Computed properties of Rh2Zn4GeSi (P-6m2)

The starting structure is a calculated one from the Open Quantum Materials Database.

Structure relaxed by r2SCAN in our DFT code. Relaxed separately: PBEsol (our DFT code) and the machine-learned potential PET-OMat-S.

Computing times, on virtual CPUs of a shared AMD EPYC server
Method | k-points | One run
r2SCAN (our DFT code) | 11×11×5 | 68 s on 1 CPU
r2SCAN (VASP) | 11×11×5 | not given
PBEsol (our DFT code) | 11×11×5 | 41 s on 1 CPU
v2-sregTM (VASP) | 11×11×5 | not given
r2SCAN+SOC (our DFT code) | 11×11×5 | 2.3 min on 1 CPU
HSE06 (our DFT code) | 10×10×5 | 2.2 min on 8 CPUs
PET-OMat-S | n/a | under 1 s on 1 CPU
One run is the wall time to compute the 8-atom cell from scratch, at fixed geometry with those k-points, plus any analysis of its bands, orbitals and charges, which differs between methods.

The density of states is a broadened average over interpolated bands, and can be 20% or more from the value at the Fermi level itself.

data_Rh2Zn4GeSi
_symmetry_space_group_name_H-M 'P-6m2'
_symmetry_Int_Tables_number 187
_cell_length_a 4.082
_cell_length_b 4.082
_cell_length_c 8.202
_cell_angle_alpha 90
_cell_angle_beta 90
_cell_angle_gamma 120
loop_
_atom_site_label
_atom_site_fract_x
_atom_site_fract_y
_atom_site_fract_z
Si1 0.3333 0.6667 0.5
Zn1 0.6667 0.3333 0.3252
Zn2 0 0 0.1799
Ge1 0.3333 0.6667 0
Rh1 0.6667 0.3333 0
Rh2 0 0 0.5

Property | r2SCAN | PBEsol | PET-OMat-S
Formation energy (eV/atom) | −0.375 | −0.373 | −0.350
Volume per atom (Å³) | 14.80 | 14.60 | 15.32
Bulk modulus (GPa) | n/a | 147 | 125
Density of states at E_F (states/eV per atom) | 0.18 | 0.19 | n/a
Shear modulus (GPa) | n/a | 60 | 54
Debye temperature from elasticity (K) | n/a | 372 | 355
Highest phonon at Γ (cm⁻¹) | n/a | 366 | 330

It has no band gap in r2SCAN. It has none in HSE06 either.

At 0 K, PBEsol finds no imaginary vibration at the zone centre.